Relaxed structures: SiGe

The amount of As in SiGe was varied, by putting it in place of one Ge atom (next to 1 Ge and 3 Si) in cells of 32, 16 and 8 atoms. In each cell the atoms and the lattice relaxed.

As substituting for Ge (next to 1 Ge and 3 Si) in SiGe (P21/m), 6.25% As, relaxed in r2SCAN (VASP):
32
Lattice="-5.5463 0 7.8431 5.5438 -7.8363 -0.0018 5.5438 7.8363 -0.0018" pbc="T T T"
Si 4.881 -6.868 0.001
Si 4.883 -2.949 0.023
Si 4.883 0.989 0.023
Si 4.881 4.909 0.001
Si 3.512 -6.837 1.909
Si 3.489 -2.943 1.907
Ge 2.109 -0.98 1.907
As 7.65 -0.98 1.913
Si 3.489 0.984 1.907
Ge 2.095 2.94 1.907
Ge 7.638 2.937 1.905
Si 3.512 4.877 1.909
Ge 0.722 -4.891 3.935
Ge 4.811 -2.96 3.893
Ge 0.729 -0.98 3.938
Ge -0.723 0.967 3.915
Ge 4.811 1.001 3.893
Ge 0.722 2.932 3.935
Ge 4.82 4.91 3.913
Ge 6.226 -0.98 3.983
Si 2.046 -4.899 5.93
Ge -2.106 -2.941 5.936
Ge 3.433 -2.942 5.927
Si -3.473 -0.98 5.938
Si 2.065 -0.98 5.926
Ge -2.106 0.982 5.936
Ge 3.433 0.983 5.927
Si 2.046 2.94 5.93
Si 0.659 -4.903 7.825
Si 0.652 -0.98 7.8
Si 0.659 2.944 7.825
Si 0.667 6.857 7.821

As substituting for Ge (next to 1 Ge and 3 Si) in SiGe (P21/m), 6.25% As, relaxed in PBEsol (GPAW):
32
Lattice="-5.5488 0 7.8533 5.55 -7.8504 0.0009 5.55 7.8504 0.0009" pbc="T T T"
Si 4.888 -6.882 0.003
Si 4.892 -2.954 0.027
Si 4.892 0.991 0.027
Si 4.888 4.919 0.003
Si 3.517 -6.851 1.911
Si 3.495 -2.948 1.908
Ge 2.111 -0.981 1.91
As 7.658 -0.981 1.918
Si 3.495 0.986 1.908
Ge 2.097 2.946 1.908
Ge 7.647 2.942 1.909
Si 3.517 4.889 1.911
Ge 0.726 -4.899 3.941
Ge 4.818 -2.967 3.9
Ge 0.733 -0.981 3.946
Ge -0.724 0.968 3.922
Ge 4.818 1.004 3.9
Ge 0.726 2.936 3.941
Ge 4.826 4.92 3.923
Ge 6.237 -0.981 3.992
Si 2.049 -4.908 5.944
Ge -2.104 -2.947 5.948
Ge 3.441 -2.948 5.939
Si -3.474 -0.981 5.949
Si 2.07 -0.981 5.939
Ge -2.104 0.985 5.948
Ge 3.441 0.985 5.939
Si 2.049 2.945 5.944
Si 0.659 -4.913 7.838
Si 0.656 -0.981 7.814
Si 0.659 2.95 7.838
Si 0.67 6.869 7.833

As substituting for Ge (next to 1 Ge and 3 Si) in SiGe (P21/m), 12.5% As, relaxed in r2SCAN (VASP):
16
Lattice="5.5506 -3.9316 -0.0236 -5.5506 -3.9316 0.0236 0.0333 3.9316 -7.8267" pbc="T T T"
Si -0.62 -2.953 -7.808
Si -0.62 0.987 -7.808
Si -2.014 -2.91 -5.927
Ge -3.429 -0.983 -5.909
As 2.139 -0.983 -5.922
Si -2.014 0.944 -5.927
Ge 0.753 -4.915 -3.892
Ge -0.715 -2.976 -3.926
Ge 0.68 -0.983 -3.863
Ge -0.715 1.01 -3.926
Si 2.086 -4.915 -1.899
Ge -2.099 -2.956 -1.898
Ge 3.452 -2.942 -1.922
Si 2.071 -0.983 -1.91
Si 0.65 -4.915 -0.042
Si 0.661 -0.983 -0.034

As substituting for Ge (next to 1 Ge and 3 Si) in SiGe (P21/m), 12.5% As, relaxed in PBEsol (GPAW):
16
Lattice="5.5549 -3.9421 -0.0114 -5.5549 -3.9421 0.0114 0.0162 3.9421 -7.836" pbc="T T T"
Si -0.634 -2.965 -7.818
Si -0.634 0.993 -7.818
Si -2.032 -2.921 -5.938
Ge -3.451 -0.986 -5.927
As 2.131 -0.986 -5.932
Si -2.032 0.95 -5.938
Ge 0.744 -4.928 -3.89
Ge -0.724 -2.984 -3.935
Ge 0.679 -0.986 -3.873
Ge -0.724 1.013 -3.935
Si 2.081 -4.928 -1.892
Ge -2.102 -2.961 -1.901
Ge 3.453 -2.952 -1.912
Si 2.073 -0.986 -1.91
Si 0.643 -4.928 -0.034
Si 0.657 -0.986 -0.037

As substituting for Ge (next to 1 Ge and 3 Si) in SiGe (P21/m), 25% As, relaxed in r2SCAN (VASP):
8
Lattice="0 3.945 0 5.4866 0 -0.0533 0.0758 0 -7.9264" pbc="T T T"
Si 4.929 0.986 -7.956
Si 3.539 0.986 -6.071
As 2.137 2.959 -6.022
Ge 4.774 0.986 -4.024
Ge 0.717 2.959 -3.892
Ge 3.427 0.986 -1.963
Si 2.066 2.959 -1.92
Si 0.66 2.959 -0.071

As substituting for Ge (next to 1 Ge and 3 Si) in SiGe (P21/m), 25% As, relaxed in PBEsol (GPAW):
8
Lattice="0 3.9468 0 5.5009 0 -0.0257 0.0361 0 -7.9104" pbc="T T T"
Si 4.901 0.987 -7.916
Si 3.513 0.987 -6.033
As 2.1 2.96 -6.001
Ge 4.774 0.987 -4.001
Ge 0.707 2.96 -3.88
Ge 3.437 0.987 -1.939
Si 2.071 2.96 -1.908
Si 0.645 2.96 -0.065
